Relaxed structures: CuInTe2

In CuInTe2, one Cu atom in 8 was replaced by Co or Pb. All runs used one cell of 32 atoms, in which the atoms and the lattice relaxed.

Co substituting for Cu in CuInTe2 (I-42d), 1 in 8, spin-polarized, relaxed in r2SCAN (doubtful: the k-mesh, or the interpolation on it, may be too coarse):
{"group": "I-4", "cell": {"a": 8.879, "c": 24.785}, "sites": [["Co", "2d", 0, 0.5, 0.75], ["Cu", "2a", 0, 0, 0], ["Cu", "2b", 0, 0, 0.5], ["Cu", "2c", 0, 0.5, 0.25], ["Cu", "8g", 0.249, 0.249, 0.875], ["In", "4e", 0, 0, 0.2495], ["In", "4f", 0, 0.5, 0.0006], ["In", "8g", 0.249, 0.7503, 0.8753], ["Te", "8g", 0.016, 0.733, 0.1874], ["Te", "8g", 0.0168, 0.2325, 0.4371], ["Te", "8g", 0.017, 0.2338, 0.9378], ["Te", "8g", 0.0175, 0.7311, 0.6879]]}

Co substituting for Cu in CuInTe2 (I-42d), 1 in 8, spin-polarized, relaxed in PBEsol (doubtful):
{"group": "I-4", "cell": {"a": 8.805, "c": 24.403}, "sites": [["Co", "2d", 0, 0.5, 0.75], ["Cu", "2a", 0, 0, 0], ["Cu", "2b", 0, 0, 0.5], ["Cu", "2c", 0, 0.5, 0.25], ["Cu", "8g", 0.2477, 0.2499, 0.8747], ["In", "4e", 0, 0, 0.251], ["In", "4f", 0, 0.5, 0.0011], ["In", "8g", 0.2468, 0.2505, 0.626], ["Te", "8g", 0.0174, 0.2324, 0.9377], ["Te", "8g", 0.0176, 0.7321, 0.1876], ["Te", "8g", 0.0192, 0.23, 0.4366], ["Te", "8g", 0.0218, 0.7231, 0.6897]]}

Co substituting for Cu in CuInTe2 (I-42d), 1 in 8, spin-polarized, relaxed in r2SCAN+rVV10 (doubtful: the k-mesh, or the interpolation on it, may be too coarse):
{"group": "I-4", "cell": {"a": 8.833, "c": 24.596}, "sites": [["Co", "2d", 0, 0.5, 0.75], ["Cu", "2a", 0, 0, 0], ["Cu", "2b", 0, 0, 0.5], ["Cu", "2c", 0, 0.5, 0.25], ["Cu", "8g", 0.249, 0.2491, 0.875], ["In", "4e", 0, 0, 0.2496], ["In", "4f", 0, 0.5, 0.0007], ["In", "8g", 0.249, 0.75, 0.8752], ["Te", "8g", 0.0163, 0.7328, 0.1874], ["Te", "8g", 0.0172, 0.2321, 0.4371], ["Te", "8g", 0.0172, 0.2335, 0.9378], ["Te", "8g", 0.018, 0.7306, 0.6879]]}

Pb substituting for Cu in CuInTe2 (I-42d), 1 in 8, relaxed in r2SCAN (doubtful: the k-mesh, or the interpolation on it, may be too coarse):
{"group": "I-4", "cell": {"a": 9.004, "c": 25.189}, "sites": [["Cu", "2a", 0, 0, 0], ["Cu", "2b", 0, 0, 0.5], ["Cu", "2c", 0, 0.5, 0.25], ["Cu", "8g", 0.2348, 0.7446, 0.1207], ["In", "4e", 0, 0, 0.2479], ["In", "4f", 0, 0.5, 0.5056], ["In", "8g", 0.2373, 0.257, 0.1203], ["Pb", "2d", 0, 0.5, 0.75], ["Te", "8g", 0.0171, 0.2292, 0.9369], ["Te", "8g", 0.0174, 0.7691, 0.6746], ["Te", "8g", 0.0178, 0.73, 0.1878], ["Te", "8g", 0.0191, 0.2409, 0.4426]]}

Pb substituting for Cu in CuInTe2 (I-42d), 1 in 8, relaxed in PBEsol (doubtful: the k-mesh, or the interpolation on it, may be too coarse):
{"group": "I-4", "cell": {"a": 8.94, "c": 24.881}, "sites": [["Cu", "2a", 0, 0, 0], ["Cu", "2b", 0, 0, 0.5], ["Cu", "2c", 0, 0.5, 0.25], ["Cu", "8g", 0.2344, 0.7447, 0.1206], ["In", "4e", 0, 0, 0.2477], ["In", "4f", 0, 0.5, 0.5056], ["In", "8g", 0.2378, 0.2567, 0.1203], ["Pb", "2d", 0, 0.5, 0.75], ["Te", "8g", 0.0188, 0.2274, 0.937], ["Te", "8g", 0.019, 0.7282, 0.1878], ["Te", "8g", 0.0194, 0.7689, 0.6742], ["Te", "8g", 0.0205, 0.2389, 0.4426]]}

Pb substituting for Cu in CuInTe2 (I-42d), 1 in 8, relaxed in r2SCAN+rVV10 (doubtful: the k-mesh, or the interpolation on it, may be too coarse):
{"group": "I-4", "cell": {"a": 8.956, "c": 25.003}, "sites": [["Cu", "2a", 0, 0, 0], ["Cu", "2b", 0, 0, 0.5], ["Cu", "2c", 0, 0.5, 0.25], ["Cu", "8g", 0.2347, 0.7446, 0.1207], ["In", "4e", 0, 0, 0.2478], ["In", "4f", 0, 0.5, 0.5061], ["In", "8g", 0.2367, 0.2576, 0.1202], ["Pb", "2d", 0, 0.5, 0.75], ["Te", "8g", 0.0173, 0.2284, 0.9368], ["Te", "8g", 0.0173, 0.7693, 0.6743], ["Te", "8g", 0.0183, 0.7295, 0.1879], ["Te", "8g", 0.0199, 0.2409, 0.4429]]}

Pb substituting for Cu in CuInTe2 (I-42d), 1 in 8, relaxed in HSE06:
{"group": "I-4", "cell": {"a": 8.965, "c": 25.567}, "sites": [["Cu", "2a", 0, 0, 0], ["Cu", "2b", 0, 0, 0.5], ["Cu", "2c", 0, 0.5, 0.25], ["Cu", "8g", 0.234, 0.746, 0.121], ["In", "4e", 0, 0, 0.2473], ["In", "4f", 0, 0.5, 0.505], ["In", "8g", 0.2392, 0.2577, 0.1202], ["Pb", "2d", 0, 0.5, 0.75], ["Te", "8g", 0.0127, 0.7305, 0.1871], ["Te", "8g", 0.0133, 0.2318, 0.937], ["Te", "8g", 0.0151, 0.77, 0.6753], ["Te", "8g", 0.0172, 0.2426, 0.4423]]}
